Relaxed structures: InGa2P2Sb

Films of InGa2P2Sb with (010) faces were cut to different thicknesses. Each has the bulk's composition, and bare surfaces. Indices refer to the conventional cell of the ordered crystal (Cm). The in-plane lattice was held at the bulk's, and all atoms relaxed.

InGa2P2Sb (Cm), relaxed in HSE06:
{"group": "Cm", "cell": {"a": 13.586, "b": 4.12, "c": 5.843, "beta": 115.07}, "sites": [["Ga", "2a", 0.1569, 0.5, 0.6405], ["Ga", "2a", 0.3318, 0, 0.3658], ["In", "2a", 0.0124, 0, 0.9952], ["P", "2a", 0.0016, 0.5, 0.7273], ["P", "2a", 0.1714, 0, 0.4345], ["Sb", "2a", 0.3259, 0.5, 0.0866]]}

The (010) surface of InGa2P2Sb (Cm), 4.1 Å film, relaxed in HSE06:
12
Lattice="12.3063 0.0043 0 -0.0402 5.8439 0 0 0 15.0514" pbc="T T F"
Sb 8.307 4.23 5.916
P 3.898 4.237 6.445
P 0.024 4.033 6.46
In 6.045 3.119 7.129
Ga 10.327 3.084 7.17
Ga 2.013 3.223 7.389
Ga 8.186 0.304 7.662
Ga 4.194 0.16 7.881
In 12.219 0.199 7.923
P 6.198 1.113 8.592
P 10.072 1.317 8.607
Sb 2.174 1.306 9.135

The (010) surface of InGa2P2Sb (Cm), 4.1 Å film, relaxed in PBEsol:
12
Lattice="12.2505 0 0 -0.042 5.8121 0 0 0 15.0514" pbc="T T F"
Sb 8.273 4.201 5.923
P 0.02 4.002 6.441
P 3.878 4.209 6.425
In 6.017 3.106 7.152
Ga 10.28 3.066 7.19
Ga 2 3.212 7.391
Ga 8.147 0.306 7.66
Ga 4.176 0.16 7.862
In 12.163 0.2 7.899
P 6.167 1.096 8.61
P 10.024 1.303 8.626
Sb 2.168 1.295 9.129

The (010) surface of InGa2P2Sb (Cm), 4.1 Å film, relaxed in r2SCAN:
12
Lattice="12.2976 -0.001 0 -0.0426 5.8392 0 0 0 15.0514" pbc="T T F"
Sb 8.305 4.226 5.916
P 0.024 4.02 6.462
P 3.888 4.233 6.456
In 6.042 3.117 7.136
Ga 10.319 3.078 7.169
Ga 2.007 3.221 7.393
Ga 8.177 0.301 7.659
Ga 4.191 0.159 7.882
In 12.212 0.197 7.915
P 6.194 1.099 8.59
P 10.058 1.313 8.596
Sb 2.177 1.307 9.135

The (010) surface of InGa2P2Sb (Cm), 6.2 Å film, relaxed in HSE06:
18
Lattice="12.3063 0.0043 0 -0.0402 5.8439 0 0 0 17.1028" pbc="T T F"
Sb 8.31 4.492 6.142
P 12.258 4.249 6.289
P 3.972 4.464 6.394
In 6.013 3.037 6.821
Ga 10.375 3.051 6.92
Ga 2.004 3.312 6.857
P 6.126 1.135 8.551
Sb 2.131 1.313 8.551
P 10.178 1.332 8.551
Ga 4.174 5.512 8.551
In 12.126 5.535 8.551
Ga 8.163 5.752 8.551
Ga 10.375 3.051 10.183
Ga 2.004 3.312 10.246
In 6.013 3.037 10.282
P 3.972 4.464 10.709
P 12.258 4.249 10.814
Sb 8.31 4.492 10.961

The (010) surface of InGa2P2Sb (Cm), 6.2 Å film, relaxed in PBEsol:
18
Lattice="12.2505 0 0 -0.042 5.8121 0 0 0 17.1028" pbc="T T F"
Sb 8.28 4.481 6.149
P 12.199 4.221 6.276
P 3.946 4.457 6.389
In 5.985 3.031 6.84
Ga 10.327 3.031 6.941
Ga 1.992 3.299 6.875
P 6.098 1.118 8.551
Sb 2.124 1.291 8.551
P 10.131 1.306 8.551
Ga 4.163 5.458 8.551
In 12.062 5.466 8.551
Ga 8.12 5.707 8.551
Ga 10.327 3.031 10.162
Ga 1.992 3.299 10.228
In 5.985 3.031 10.263
P 3.946 4.457 10.714
P 12.199 4.221 10.826
Sb 8.28 4.481 10.954

The (010) surface of InGa2P2Sb (Cm), 6.2 Å film, relaxed in r2SCAN:
18
Lattice="12.2976 -0.001 0 -0.0426 5.8392 0 0 0 17.1028" pbc="T T F"
Sb 8.309 4.489 6.142
P 12.25 4.232 6.287
P 3.96 4.463 6.396
In 6.008 3.031 6.819
Ga 10.367 3.045 6.922
Ga 2 3.312 6.86
P 6.122 1.122 8.551
Sb 2.133 1.314 8.551
P 10.165 1.331 8.551
Ga 4.17 5.502 8.551
In 12.113 5.524 8.551
Ga 8.153 5.744 8.551
Ga 10.367 3.045 10.181
Ga 2 3.312 10.243
In 6.008 3.031 10.284
P 3.96 4.463 10.706
P 12.25 4.232 10.815
Sb 8.309 4.489 10.961

The (010) surface of InGa2P2Sb (Cm), 8.2 Å film, relaxed in HSE06:
24
Lattice="12.3063 0.0043 0 -0.0402 5.8439 0 0 0 19.1542" pbc="T T F"
Sb 8.324 4.463 6.049
P 12.272 4.249 6.304
P 3.95 4.49 6.407
In 6.01 3.13 6.92
Ga 10.378 3.11 7.022
Ga 2.007 3.341 6.966
Ga 8.21 0.044 8.318
P 6.12 1.189 8.542
Ga 4.16 5.609 8.484
In 12.138 5.609 8.47
P 10.184 1.388 8.609
Sb 2.129 1.395 8.669
P 4.01 4.308 10.545
Sb 8.262 4.319 10.485
P 12.253 4.113 10.613
In 6.005 2.685 10.684
Ga 10.333 2.689 10.67
Ga 2.037 2.964 10.836
Ga 4.245 0.186 12.132
In 12.183 0.21 12.234
Ga 8.18 0.421 12.189
P 10.123 1.57 12.747
P 6.139 1.325 12.85
Sb 2.191 1.539 13.105

The (010) surface of InGa2P2Sb (Cm), 8.2 Å film, relaxed in PBEsol:
24
Lattice="12.2505 0 0 -0.042 5.8121 0 0 0 19.1542" pbc="T T F"
Sb 8.293 4.447 6.067
P 12.213 4.223 6.296
P 3.928 4.478 6.402
In 5.982 3.124 6.955
Ga 1.996 3.33 6.979
Ga 10.333 3.096 7.052
Ga 8.171 0.039 8.332
Ga 4.142 5.562 8.487
In 12.076 5.56 8.471
P 6.09 1.169 8.552
P 10.135 1.371 8.622
Sb 2.123 1.38 8.668
P 3.989 4.277 10.532
Sb 8.227 4.286 10.486
P 12.194 4.075 10.602
In 5.972 2.654 10.683
Ga 10.288 2.656 10.667
Ga 2.024 2.945 10.822
Ga 4.229 0.19 12.102
In 12.128 0.218 12.199
Ga 8.142 0.423 12.176
P 10.074 1.572 12.753
P 6.108 1.317 12.859
Sb 2.188 1.541 13.087

The (010) surface of InGa2P2Sb (Cm), 8.2 Å film, relaxed in r2SCAN:
24
Lattice="12.2976 -0.001 0 -0.0426 5.8392 0 0 0 19.1542" pbc="T T F"
Sb 8.323 4.465 6.056
P 12.264 4.231 6.302
P 3.94 4.49 6.415
In 6.005 3.125 6.921
Ga 10.371 3.103 7.02
Ga 2.004 3.339 6.964
Ga 8.203 0.041 8.329
P 6.115 1.177 8.542
Ga 4.156 5.6 8.49
In 12.124 5.597 8.469
P 10.171 1.387 8.605
Sb 2.13 1.393 8.66
P 4.001 4.307 10.549
Sb 8.258 4.312 10.494
P 12.243 4.096 10.612
In 5.997 2.678 10.686
Ga 10.326 2.68 10.664
Ga 2.033 2.961 10.825
Ga 4.244 0.184 12.134
In 12.175 0.205 12.233
Ga 8.174 0.419 12.19
P 10.11 1.57 12.739
P 6.136 1.311 12.852
Sb 2.195 1.546 13.098
